Relaxed structures: ZnO

The outermost plane of Zn on both faces of a (10-10) film of ZnO was replaced by Mg, Ni or Cd. The film has 16 atoms in its cell. They relaxed, at the in-plane lattice that an earlier step gave it.

A (10-10) film of ZnO, about 11 Å thick, with Ni for the outermost Zn, spin-polarized, relaxed in PBE (GPAW):
16
Lattice="3.2869 0 0 0 5.306 0 0 0 22.485" pbc="T T F"
O 1.643 3.379 6.608
Ni 1.643 5.197 6.769
Zn 0 2.685 7.405
O 0 0.668 7.453
O 0 3.28 9.359
Zn 0 5.278 9.382
O 1.643 0.633 10.294
Zn 1.643 2.644 10.283
O 1.643 3.286 12.191
Zn 1.643 5.297 12.202
O 0 0.627 13.126
Zn 0 2.625 13.103
O 0 3.321 15.032
Zn 0 0.032 15.08
Ni 1.643 2.544 15.716
O 1.643 0.726 15.877

A (10-10) film of ZnO, about 11 Å thick, with Cd for the outermost Zn, relaxed in PBE (GPAW):
16
Lattice="3.2869 0 0 0 5.306 0 0 0 22.485" pbc="T T F"
O 1.643 3.086 6.358
Cd 1.643 5.18 6.475
Zn 0 2.689 7.356
O 0 0.726 7.56
O 0 3.346 9.297
Zn 0 0.035 9.434
Zn 1.643 2.701 10.233
O 1.643 0.695 10.347
O 1.643 3.348 12.138
Zn 1.643 0.048 12.252
Zn 0 2.688 13.051
O 0 0.693 13.188
O 0 3.379 14.925
Zn 0 0.036 15.129
Cd 1.643 2.527 16.01
O 1.643 0.433 16.127
